Relaxed structures: TaNb7P8

The amount of O in TaNb7P8 was varied, by putting it in place of one P atom (site 3 of 5) in cells of 32 and 16 atoms. In each cell the atoms and the lattice relaxed.

TaNb7P8 (Cmm2), relaxed in PBEsol:
{"group": "Cmm2", "cell": {"a": 6.637, "b": 6.643, "c": 11.279}, "sites": [["Nb", "2a", 0, 0, 0.9998], ["Nb", "4c", 0.25, 0.25, 0.5003], ["Nb", "4d", 0.2496, 0, 0.7503], ["Nb", "4e", 0, 0.2505, 0.2501], ["P", "2a", 0, 0, 0.5824], ["P", "2b", 0, 0.5, 0.5825], ["P", "4c", 0.25, 0.25, 0.0823], ["P", "4d", 0.2496, 0, 0.3324], ["P", "4e", 0, 0.2505, 0.8325], ["Ta", "2b", 0, 0.5, 0.0003]]}

TaNb7P8 (Cmm2), relaxed in r2SCAN+SOC:
{"group": "Cmm2", "cell": {"a": 6.675, "b": 6.68, "c": 11.433}, "sites": [["Nb", "2a", 0, 0, 0.9994], ["Nb", "4c", 0.25, 0.25, 0.5], ["Nb", "4d", 0.2496, 0, 0.7502], ["Nb", "4e", 0, 0.2505, 0.2496], ["P", "2a", 0, 0, 0.5829], ["P", "2b", 0, 0.5, 0.5829], ["P", "4c", 0.25, 0.25, 0.0824], ["P", "4d", 0.2496, 0, 0.3327], ["P", "4e", 0, 0.2508, 0.8331], ["Ta", "2b", 0, 0.5, 0]]}

TaNb7P8 (Cmm2), relaxed in HSE06:
{"group": "Cmm2", "cell": {"a": 6.64, "b": 6.647, "c": 11.337}, "sites": [["Nb", "2a", 0, 0, 0.9995], ["Nb", "4c", 0.25, 0.25, 0.5001], ["Nb", "4d", 0.2497, 0, 0.75], ["Nb", "4e", 0, 0.2505, 0.25], ["P", "2a", 0, 0, 0.5826], ["P", "2b", 0, 0.5, 0.5826], ["P", "4c", 0.25, 0.25, 0.0827], ["P", "4d", 0.2496, 0, 0.3327], ["P", "4e", 0, 0.2503, 0.8326], ["Ta", "2b", 0, 0.5, 0.0001]]}

O substituting for P (site 3 of 5) in TaNb7P8 (Cmm2), 6.25% O, relaxed in r2SCAN:
32
Lattice="6.6103 0 0 0 -6.6498 0 -3.3051 3.3249 -11.4018" pbc="T T T"
Ta 0 -3.325 -11.397
Nb 3.305 -3.325 -11.387
Nb 0 0 -11.388
Ta 3.305 0 -11.39
P 0 -1.673 -9.48
P 3.305 -1.684 -9.478
P 0 1.673 -9.48
P 3.305 1.684 -9.478
Nb -1.627 -3.325 -8.481
Nb 1.627 -3.325 -8.481
Nb -1.659 0 -8.541
Nb 1.659 0 -8.541
P 0 0 -6.669
O 0 -3.325 -6.628
P 3.305 -3.325 -6.628
P 3.305 0 -6.606
Nb -1.603 -4.949 -5.731
Nb 1.603 -4.949 -5.731
Nb -1.603 -1.701 -5.731
Nb 1.603 -1.701 -5.731
P 1.647 -3.325 -3.802
P 4.963 -3.325 -3.802
P 1.654 0 -3.841
P 4.956 0 -3.841
Nb 0 -4.988 -2.856
Nb 3.305 -4.997 -2.874
Nb 0 -1.662 -2.856
Nb 3.305 -1.653 -2.874
P 1.654 -4.987 -0.945
P 4.956 -4.987 -0.945
P 1.654 -1.662 -0.945
P 4.956 -1.662 -0.945

O substituting for P (site 3 of 5) in TaNb7P8 (Cmm2), 6.25% O, relaxed in PBEsol:
32
Lattice="6.5689 0 0 0 -6.6143 0 -3.2844 3.3072 -11.2572" pbc="T T T"
Ta 0 3.307 -11.256
Nb 3.284 -3.307 -11.243
Nb 0 0 -11.25
Ta 3.284 0 -11.244
P 0 -1.657 -9.36
P 0 1.657 -9.36
P 3.284 -1.68 -9.348
P 3.284 1.68 -9.348
Nb -1.604 -3.307 -8.374
Nb 1.604 -3.307 -8.374
Nb -1.652 0 -8.435
Nb 1.652 0 -8.435
P 0 0 -6.581
O 0 -3.307 -6.546
P 3.284 -3.307 -6.542
P 3.284 0 -6.514
Nb -1.589 -4.917 -5.662
Nb 1.589 -4.917 -5.662
Nb -1.589 -1.698 -5.662
Nb 1.589 -1.698 -5.662
P 1.642 0 -3.795
P 4.927 0 -3.795
P 1.639 -3.307 -3.746
P 4.93 -3.307 -3.746
Nb 0 -4.963 -2.824
Nb 3.284 -4.972 -2.841
Nb 0 -1.651 -2.824
Nb 3.284 -1.642 -2.841
P 1.643 -4.961 -0.932
P 4.926 -4.961 -0.932
P 1.643 -1.653 -0.932
P 4.926 -1.653 -0.932

O substituting for P (site 3 of 5) in TaNb7P8 (Cmm2), 6.25% O, relaxed in r2SCAN+SOC:
32
Lattice="6.6108 0 0 0 -6.6482 0 -3.3054 3.3241 -11.4015" pbc="T T T"
Ta 0 -3.324 -11.398
Nb 3.305 -3.324 -11.386
Nb 0 0 -11.388
Ta 3.305 0 -11.39
P 0 -1.673 -9.479
P 3.305 -1.684 -9.478
P 0 1.673 -9.479
P 3.305 1.684 -9.478
Nb -1.627 -3.324 -8.481
Nb 1.627 -3.324 -8.481
Nb -1.66 0 -8.541
Nb 1.66 0 -8.541
P 0 0 -6.67
O 0 -3.324 -6.627
P 3.305 -3.324 -6.628
P 3.305 0 -6.607
Nb -1.604 -4.948 -5.731
Nb 1.604 -4.948 -5.731
Nb -1.604 -1.7 -5.731
Nb 1.604 -1.7 -5.731
P 1.647 -3.324 -3.801
P 4.964 -3.324 -3.801
P 1.654 0 -3.84
P 4.957 0 -3.84
Nb 0 -4.987 -2.856
Nb 3.305 -4.996 -2.873
Nb 0 -1.661 -2.856
Nb 3.305 -1.653 -2.873
P 1.654 -4.986 -0.945
P 4.957 -4.986 -0.945
P 1.654 -1.662 -0.945
P 4.957 -1.662 -0.945

O substituting for P (site 3 of 5) in TaNb7P8 (Cmm2), 6.25% O, relaxed in HSE06:
32
Lattice="6.5721 0 0 0 -6.6186 0 -3.2861 3.3093 -11.3129" pbc="T T T"
Ta 0 -3.309 -11.31
Nb 3.286 -3.309 -11.3
Nb 0 0 -11.302
Ta 3.286 0 -11.302
P 0 -1.66 -9.404
P 3.286 -1.68 -9.399
P 0 1.66 -9.404
P 3.286 1.68 -9.399
Nb -1.65 0 -8.473
Nb 1.65 0 -8.473
Nb -1.614 -3.309 -8.411
Nb 1.614 -3.309 -8.411
O 0 -3.309 -6.581
P 3.286 -3.309 -6.572
P 0 0 -6.614
P 3.286 0 -6.551
Nb -1.594 -4.925 -5.686
Nb 1.594 -4.925 -5.686
Nb -1.594 -1.694 -5.686
Nb 1.594 -1.694 -5.686
P 1.638 -3.309 -3.77
P 4.934 -3.309 -3.77
P 1.644 0 -3.812
P 4.928 0 -3.812
Nb 3.286 -4.974 -2.856
Nb 3.286 -1.645 -2.856
Nb 0 -4.965 -2.836
Nb 0 -1.654 -2.836
P 1.645 -4.964 -0.942
P 4.928 -4.964 -0.942
P 1.645 -1.654 -0.942
P 4.928 -1.654 -0.942

O substituting for P (site 3 of 5) in TaNb7P8 (Cmm2), 12.5% O, relaxed in r2SCAN:
16
Lattice="3.2818 -3.3204 0 3.2818 3.3204 0 0 0 11.3127" pbc="T T T"
Nb 0 0 0.026
Ta 3.282 0 0.015
P 3.282 -1.681 1.934
P 3.282 1.681 1.934
Nb 1.679 0 2.917
Nb 4.885 0 2.917
P 0 0 4.728
O 3.282 0 4.72
Nb 1.641 -1.66 5.593
Nb 1.641 1.66 5.593
P 1.65 0 7.495
P 4.914 0 7.495
Nb 3.282 -1.654 8.453
Nb 3.282 1.654 8.453
P 1.641 -1.66 10.374
P 1.641 1.66 10.374

O substituting for P (site 3 of 5) in TaNb7P8 (Cmm2), 12.5% O, relaxed in PBEsol:
16
Lattice="3.2603 -3.305 0 3.2603 3.305 0 0 0 11.1713" pbc="T T T"
Nb 0 0 0.022
Ta 3.26 0 0.015
P 3.26 -1.681 1.913
P 3.26 1.681 1.913
Nb 1.683 0 2.881
Nb 4.838 0 2.881
P 0 0 4.672
O 3.26 0 4.658
Nb 1.63 -1.652 5.521
Nb 1.63 1.652 5.521
P 1.635 0 7.404
P 4.886 0 7.404
Nb 3.26 -1.646 8.343
Nb 3.26 1.646 8.343
P 1.63 -1.652 10.246
P 1.63 1.652 10.246

O substituting for P (site 3 of 5) in TaNb7P8 (Cmm2), 12.5% O, relaxed in r2SCAN+SOC:
16
Lattice="3.282 -3.3195 0 3.282 3.3195 0 0 0 11.3134" pbc="T T T"
Nb 0 0 0.026
Ta 3.282 0 0.015
P 3.282 -1.681 1.934
P 3.282 1.681 1.934
Nb 1.679 0 2.917
Nb 4.885 0 2.917
P 0 0 4.728
O 3.282 0 4.722
Nb 1.641 -1.66 5.595
Nb 1.641 1.66 5.595
P 1.65 0 7.496
P 4.914 0 7.496
Nb 3.282 -1.653 8.453
Nb 3.282 1.653 8.453
P 1.641 -1.66 10.375
P 1.641 1.66 10.375

O substituting for P (site 3 of 5) in TaNb7P8 (Cmm2), 12.5% O, relaxed in HSE06:
16
Lattice="3.2618 -3.306 0 3.2618 3.306 0 0 0 11.2276" pbc="T T T"
Nb 0 0 0.022
Ta 3.262 0 0.013
P 3.262 -1.679 1.922
P 3.262 1.679 1.922
Nb 1.67 0 2.898
Nb 4.854 0 2.898
P 0 0 4.695
O 3.262 0 4.687
Nb 1.631 -1.653 5.549
Nb 1.631 1.653 5.549
P 1.637 0 7.441
P 4.886 0 7.441
Nb 3.262 -1.645 8.388
Nb 3.262 1.645 8.388
P 1.631 -1.653 10.293
P 1.631 1.653 10.293
